Relaxed structures: NbCd

Biaxial strain was applied to NbCd in the (001) plane. Positive strain is tensile. The atoms and the rest of the lattice relaxed, so that the only stress is the imposed one.

NbCd (Pmma), -0.5% biaxial strain in the (001) plane, relaxed in r2SCAN (VASP):
{"group": "Pmma", "cell": {"a": 4.83, "b": 2.87, "c": 5.467}, "sites": [["Cd", "2f", 0.25, 0.5, 0.3615], ["Nb", "2e", 0.25, 0, 0.8784]]}

NbCd (Pmma), -0.5% biaxial strain in the (001) plane, relaxed in PBEsol (VASP):
{"group": "Pmma", "cell": {"a": 4.801, "b": 2.834, "c": 5.403}, "sites": [["Cd", "2f", 0.25, 0.5, 0.3615], ["Nb", "2e", 0.25, 0, 0.8775]]}

NbCd (Pmma), +0.5% biaxial strain in the (001) plane, relaxed in r2SCAN (VASP):
{"group": "Pmma", "cell": {"a": 4.879, "b": 2.899, "c": 5.423}, "sites": [["Cd", "2f", 0.25, 0.5, 0.361], ["Nb", "2e", 0.25, 0, 0.8771]]}

NbCd (Pmma), +0.5% biaxial strain in the (001) plane, relaxed in PBEsol (VASP):
{"group": "Pmma", "cell": {"a": 4.849, "b": 2.862, "c": 5.356}, "sites": [["Cd", "2f", 0.25, 0.5, 0.3608], ["Nb", "2e", 0.25, 0, 0.876]]}

NbCd (Pmma), +1% biaxial strain in the (001) plane, relaxed in r2SCAN (VASP):
{"group": "Pmma", "cell": {"a": 4.903, "b": 2.913, "c": 5.403}, "sites": [["Cd", "2f", 0.25, 0.5, 0.3606], ["Nb", "2e", 0.25, 0, 0.8764]]}

NbCd (Pmma), +1% biaxial strain in the (001) plane, relaxed in PBEsol (VASP):
{"group": "Pmma", "cell": {"a": 4.874, "b": 2.877, "c": 5.336}, "sites": [["Cd", "2f", 0.25, 0.5, 0.3604], ["Nb", "2e", 0.25, 0, 0.8752]]}

NbCd (Pmma), +1% biaxial strain in the (001) plane, other dimensions held, relaxed in r2SCAN (VASP):
{"group": "Pmma", "cell": {"a": 4.903, "b": 2.913, "c": 5.445}, "sites": [["Cd", "2f", 0.25, 0.5, 0.3608], ["Nb", "2e", 0.25, 0, 0.8777]]}

NbCd (Pmma), +1% biaxial strain in the (001) plane, other dimensions held, relaxed in PBEsol (VASP):
{"group": "Pmma", "cell": {"a": 4.874, "b": 2.877, "c": 5.381}, "sites": [["Cd", "2f", 0.25, 0.5, 0.3611], ["Nb", "2e", 0.25, 0, 0.8772]]}
